Relaxed structures: In4N2PAs

In In4N2PAs, every As atom was replaced by Sb or Bi. Each began in the structure of In4N2PAs, and the atoms and the lattice relaxed within its symmetry.

In4N2PAs (P3m1), relaxed in MS1 (VASP):
{"group": "P3m1", "cell": {"a": 3.889, "c": 12.875}, "sites": [["As", "1b", "1/3", "2/3", 0.416], ["In", "1a", 0, 0, 0.509], ["In", "1a", 0, 0, 0.9978], ["In", "1b", "1/3", "2/3", 0.2079], ["In", "1b", "1/3", "2/3", 0.7875], ["N", "1a", 0, 0, 0.1668], ["N", "1b", "1/3", "2/3", 0.9574], ["P", "1a", 0, 0, 0.7056]]}

In4N2PSb (P3m1), relaxed in PBEsol (our DFT code):
{"group": "P3m1", "cell": {"a": 3.873, "c": 13.367}, "sites": [["In", "1a", 0, 0, 0.5294], ["In", "1a", 0, 0, 0.994], ["In", "1b", "1/3", "2/3", 0.1891], ["In", "1b", "1/3", "2/3", 0.795], ["N", "1a", 0, 0, 0.1575], ["N", "1b", "1/3", "2/3", 0.957], ["P", "1a", 0, 0, 0.7155], ["Sb", "1b", "1/3", "2/3", 0.4105]]}

In4N2PSb (P3m1), relaxed in MS1 (VASP):
{"group": "P3m1", "cell": {"a": 3.906, "c": 13.437}, "sites": [["In", "1a", 0, 0, 0.5286], ["In", "1a", 0, 0, 0.9938], ["In", "1b", "1/3", "2/3", 0.1908], ["In", "1b", "1/3", "2/3", 0.7939], ["N", "1a", 0, 0, 0.1577], ["N", "1b", "1/3", "2/3", 0.9561], ["P", "1a", 0, 0, 0.7152], ["Sb", "1b", "1/3", "2/3", 0.412]]}

In4N2PSb (P3m1), relaxed in HSE06 (our DFT code):
{"group": "P3m1", "cell": {"a": 3.896, "c": 13.332}, "sites": [["In", "1a", 0, 0, 0.5279], ["In", "1a", 0, 0, 0.9944], ["In", "1b", "1/3", "2/3", 0.1905], ["In", "1b", "1/3", "2/3", 0.7942], ["N", "1a", 0, 0, 0.1571], ["N", "1b", "1/3", "2/3", 0.9567], ["P", "1a", 0, 0, 0.7155], ["Sb", "1b", "1/3", "2/3", 0.4117]]}

In4N2PBi (P3m1), unstable to distortion according to a learned potential, relaxed in PBEsol (our DFT code):
{"group": "P3m1", "cell": {"a": 3.559, "c": 15.895}, "sites": [["Bi", "1b", "1/3", "2/3", 0.3689], ["In", "1a", 0, 0, 0.0009], ["In", "1a", 0, 0, 0.5501], ["In", "1b", "1/3", "2/3", 0.1828], ["In", "1b", "1/3", "2/3", 0.8215], ["N", "1a", 0, 0, 0.1357], ["N", "1b", "1/3", "2/3", 0.9559], ["P", "1a", 0, 0, 0.7321]]}

In4N2PBi (P3m1), unstable to distortion according to a learned potential, relaxed in MS1 (VASP):
{"group": "P3m1", "cell": {"a": 3.606, "c": 15.885}, "sites": [["Bi", "1b", "1/3", "2/3", 0.3704], ["In", "1a", 0, 0, 0.0009], ["In", "1a", 0, 0, 0.5451], ["In", "1b", "1/3", "2/3", 0.1838], ["In", "1b", "1/3", "2/3", 0.8201], ["N", "1a", 0, 0, 0.1374], ["N", "1b", "1/3", "2/3", 0.9567], ["P", "1a", 0, 0, 0.7334]]}

In4N2PBi (P3m1), unstable to distortion according to a learned potential, relaxed in HSE06 (our DFT code):
{"group": "P3m1", "cell": {"a": 3.572, "c": 16.08}, "sites": [["Bi", "1b", "1/3", "2/3", 0.363], ["In", "1a", 0, 0, 0.0004], ["In", "1a", 0, 0, 0.5557], ["In", "1b", "1/3", "2/3", 0.1798], ["In", "1b", "1/3", "2/3", 0.8233], ["N", "1a", 0, 0, 0.1332], ["N", "1b", "1/3", "2/3", 0.956], ["P", "1a", 0, 0, 0.7367]]}

In4N2PSb (P3m1), held on the lattice of In4N2PAs, relaxed in r2SCAN (our DFT code):
{"group": "P3m1", "cell": {"a": 3.874, "c": 12.824}, "sites": [["In", "1a", 0, 0, 0.5253], ["In", "1a", 0, 0, 0.9931], ["In", "1b", "1/3", "2/3", 0.1877], ["In", "1b", "1/3", "2/3", 0.7946], ["N", "1a", 0, 0, 0.16], ["N", "1b", "1/3", "2/3", 0.9623], ["P", "1a", 0, 0, 0.7163], ["Sb", "1b", "1/3", "2/3", 0.4087]]}

In4N2PSb (P3m1), held on the lattice of In4N2PAs, relaxed in PBEsol (our DFT code):
{"group": "P3m1", "cell": {"a": 3.852, "c": 12.816}, "sites": [["In", "1a", 0, 0, 0.5264], ["In", "1a", 0, 0, 0.9929], ["In", "1b", "1/3", "2/3", 0.1864], ["In", "1b", "1/3", "2/3", 0.7954], ["N", "1a", 0, 0, 0.1604], ["N", "1b", "1/3", "2/3", 0.9627], ["P", "1a", 0, 0, 0.7165], ["Sb", "1b", "1/3", "2/3", 0.4073]]}

In4N2PSb (P3m1), held on the lattice of In4N2PAs, relaxed in MS1 (VASP):
{"group": "P3m1", "cell": {"a": 3.889, "c": 12.878}, "sites": [["In", "1a", 0, 0, 0.5247], ["In", "1a", 0, 0, 0.9929], ["In", "1b", "1/3", "2/3", 0.1883], ["In", "1b", "1/3", "2/3", 0.7946], ["N", "1a", 0, 0, 0.1604], ["N", "1b", "1/3", "2/3", 0.9624], ["P", "1a", 0, 0, 0.716], ["Sb", "1b", "1/3", "2/3", 0.4088]]}

In4N2PSb (P3m1), held on the lattice of In4N2PAs, relaxed in HSE06 (our DFT code):
{"group": "P3m1", "cell": {"a": 3.869, "c": 12.796}, "sites": [["In", "1a", 0, 0, 0.5245], ["In", "1a", 0, 0, 0.9934], ["In", "1b", "1/3", "2/3", 0.1895], ["In", "1b", "1/3", "2/3", 0.7939], ["N", "1a", 0, 0, 0.1598], ["N", "1b", "1/3", "2/3", 0.9616], ["P", "1a", 0, 0, 0.7159], ["Sb", "1b", "1/3", "2/3", 0.4094]]}
